Relaxed structures: LaNiAl

Shear strain was applied to LaNiAl between [010] and [100]. The strain is the decrease of the right angle between them, in hundredths of a radian. Indices refer to the conventional cell of the ordered crystal (C2/m). Only the atoms relaxed in the strained cells.

LaNiAl (C2/m), relaxed in PBEsol (our DFT code):
{"group": "C2/m", "cell": {"a": 11.264, "b": 4.3, "c": 5.093, "beta": 101.3}, "sites": [["Al", "4i", 0.0945, 0.5, 0.8258], ["La", "4i", 0.1228, 0, 0.3237], ["Ni", "4i", 0.2036, 0, 0.8726]]}

LaNiAl (C2/m), relaxed in r2SCAN+rVV10 (our DFT code):
{"group": "C2/m", "cell": {"a": 11.339, "b": 4.337, "c": 5.126, "beta": 101.31}, "sites": [["Al", "4i", 0.096, 0.5, 0.8324], ["La", "4i", 0.1222, 0, 0.3269], ["Ni", "4i", 0.2017, 0, 0.8756]]}

LaNiAl (C2/m), relaxed in HSE06 (our DFT code):
{"group": "C2/m", "cell": {"a": 11.377, "b": 4.349, "c": 5.149, "beta": 100.62}, "sites": [["Al", "4i", 0.0976, 0.5, 0.8299], ["La", "4i", 0.1215, 0, 0.3211], ["Ni", "4i", 0.2018, 0, 0.8721]]}

LaNiAl (C2/m), relaxed in HISS+SOC (our DFT code):
{"group": "C2/m", "cell": {"a": 11.358, "b": 4.354, "c": 5.148, "beta": 100.47}, "sites": [["Al", "4i", 0.0986, 0.5, 0.8315], ["La", "4i", 0.121, 0, 0.321], ["Ni", "4i", 0.2012, 0, 0.8733]]}

LaNiAl (C2/m), +1.12% shear strain between [010] and [100], relaxed in r2SCAN (our DFT code):
{"group": "P-1", "cell": {"a": 4.348, "b": 5.152, "c": 6.078, "alpha": 100.43, "beta": 110.31, "gamma": 90.13}, "sites": [["Al", "2i", 0.4032, 0.1669, 0.8059], ["La", "2i", 0.1204, 0.3258, 0.2434], ["Ni", "2i", 0.2007, 0.8761, 0.4034]]}

LaNiAl (C2/m), +1.12% shear strain between [010] and [100], relaxed in r2SCAN+rVV10 (our DFT code):
{"group": "P-1", "cell": {"a": 4.337, "b": 5.127, "c": 6.048, "alpha": 100.55, "beta": 110.37, "gamma": 90.13}, "sites": [["Al", "2i", 0.4042, 0.1676, 0.808], ["La", "2i", 0.1209, 0.3268, 0.2445], ["Ni", "2i", 0.2008, 0.8755, 0.4034]]}

LaNiAl (C2/m), +1.12% shear strain between [010] and [100], relaxed in HSE06 (our DFT code):
{"group": "P-1", "cell": {"a": 4.35, "b": 5.148, "c": 6.067, "alpha": 99.92, "beta": 110.37, "gamma": 90.12}, "sites": [["Al", "2i", 0.4026, 0.1703, 0.8048], ["La", "2i", 0.12, 0.3211, 0.2429], ["Ni", "2i", 0.2009, 0.8723, 0.4037]]}

LaNiAl (C2/m), +1.12% shear strain between [010] and [100], relaxed in HISS+SOC (our DFT code):
{"group": "P-1", "cell": {"a": 4.354, "b": 5.148, "c": 6.06, "alpha": 99.79, "beta": 110.41, "gamma": 90.12}, "sites": [["Al", "2i", 0.4016, 0.1686, 0.8027], ["La", "2i", 0.1194, 0.321, 0.2419], ["Ni", "2i", 0.2003, 0.8733, 0.4024]]}

LaNiAl (C2/m), +1.12% shear strain between [010] and [100], relaxed in PBEsol (CP2K):
{"group": "P-1", "cell": {"a": 4.276, "b": 5.164, "c": 6.063, "alpha": 100.3, "beta": 110.01, "gamma": 90.12}, "sites": [["Al", "2i", 0.4035, 0.174, 0.8072], ["La", "2i", 0.1205, 0.3223, 0.2439], ["Ni", "2i", 0.2062, 0.8703, 0.4138]]}

LaNiAl (C2/m), +2.25% shear strain between [010] and [100], relaxed in r2SCAN (our DFT code):
{"group": "P-1", "cell": {"a": 4.348, "b": 5.152, "c": 6.055, "alpha": 100.43, "beta": 109.75, "gamma": 90.25}, "sites": [["Al", "2i", 0.4034, 0.1668, 0.8058], ["La", "2i", 0.119, 0.3259, 0.2433], ["Ni", "2i", 0.1998, 0.876, 0.4035]]}

LaNiAl (C2/m), +2.25% shear strain between [010] and [100], relaxed in PBEsol (our DFT code):
{"group": "P-1", "cell": {"a": 4.3, "b": 5.093, "c": 5.983, "alpha": 100.53, "beta": 109.77, "gamma": 90.25}, "sites": [["Al", "2i", 0.4056, 0.174, 0.811], ["La", "2i", 0.1201, 0.324, 0.2458], ["Ni", "2i", 0.2018, 0.8725, 0.4071]]}

LaNiAl (C2/m), +2.25% shear strain between [010] and [100], relaxed in r2SCAN+rVV10 (our DFT code):
{"group": "P-1", "cell": {"a": 4.337, "b": 5.127, "c": 6.025, "alpha": 100.55, "beta": 109.8, "gamma": 90.25}, "sites": [["Al", "2i", 0.4043, 0.1676, 0.808], ["La", "2i", 0.1195, 0.3268, 0.2444], ["Ni", "2i", 0.1998, 0.8753, 0.4034]]}

LaNiAl (C2/m), +2.25% shear strain between [010] and [100], relaxed in HSE06 (our DFT code):
{"group": "P-1", "cell": {"a": 4.351, "b": 5.148, "c": 6.044, "alpha": 99.91, "beta": 109.8, "gamma": 90.25}, "sites": [["Al", "2i", 0.4028, 0.1703, 0.8047], ["La", "2i", 0.1186, 0.3211, 0.2429], ["Ni", "2i", 0.1999, 0.8722, 0.4037]]}

LaNiAl (C2/m), +2.25% shear strain between [010] and [100], relaxed in HISS+SOC (our DFT code):
{"group": "P-1", "cell": {"a": 4.354, "b": 5.148, "c": 6.037, "alpha": 99.79, "beta": 109.84, "gamma": 90.24}, "sites": [["Al", "2i", 0.4019, 0.1687, 0.8026], ["La", "2i", 0.1179, 0.3211, 0.2419], ["Ni", "2i", 0.1993, 0.8732, 0.4024]]}

LaNiAl (C2/m), +3.38% shear strain between [010] and [100], relaxed in r2SCAN (our DFT code):
{"group": "P-1", "cell": {"a": 4.348, "b": 5.152, "c": 6.032, "alpha": 100.42, "beta": 109.18, "gamma": 90.38}, "sites": [["Al", "2i", 0.4035, 0.1669, 0.8056], ["La", "2i", 0.1177, 0.3257, 0.2434], ["Ni", "2i", 0.1987, 0.8755, 0.4034]]}

LaNiAl (C2/m), +3.38% shear strain between [010] and [100], relaxed in PBEsol (our DFT code):
{"group": "P-1", "cell": {"a": 4.301, "b": 5.093, "c": 5.961, "alpha": 100.53, "beta": 109.2, "gamma": 90.38}, "sites": [["Al", "2i", 0.4056, 0.1742, 0.8108], ["La", "2i", 0.1186, 0.3237, 0.2456], ["Ni", "2i", 0.2011, 0.8721, 0.4072]]}

LaNiAl (C2/m), +3.38% shear strain between [010] and [100], relaxed in r2SCAN+rVV10 (our DFT code):
{"group": "P-1", "cell": {"a": 4.337, "b": 5.127, "c": 6.002, "alpha": 100.54, "beta": 109.23, "gamma": 90.38}, "sites": [["Al", "2i", 0.4045, 0.1677, 0.8078], ["La", "2i", 0.1182, 0.3268, 0.2444], ["Ni", "2i", 0.1989, 0.8751, 0.4034]]}

LaNiAl (C2/m), +3.38% shear strain between [010] and [100], relaxed in HSE06 (our DFT code):
{"group": "P-1", "cell": {"a": 4.351, "b": 5.148, "c": 6.022, "alpha": 99.91, "beta": 109.23, "gamma": 90.37}, "sites": [["Al", "2i", 0.403, 0.1703, 0.8046], ["La", "2i", 0.1172, 0.3211, 0.2429], ["Ni", "2i", 0.1989, 0.872, 0.4037]]}

LaNiAl (C2/m), +3.38% shear strain between [010] and [100], relaxed in HISS+SOC (our DFT code):
{"group": "P-1", "cell": {"a": 4.354, "b": 5.148, "c": 6.015, "alpha": 99.78, "beta": 109.27, "gamma": 90.37}, "sites": [["Al", "2i", 0.4021, 0.1686, 0.8025], ["La", "2i", 0.1164, 0.3211, 0.2419], ["Ni", "2i", 0.1984, 0.873, 0.4024]]}
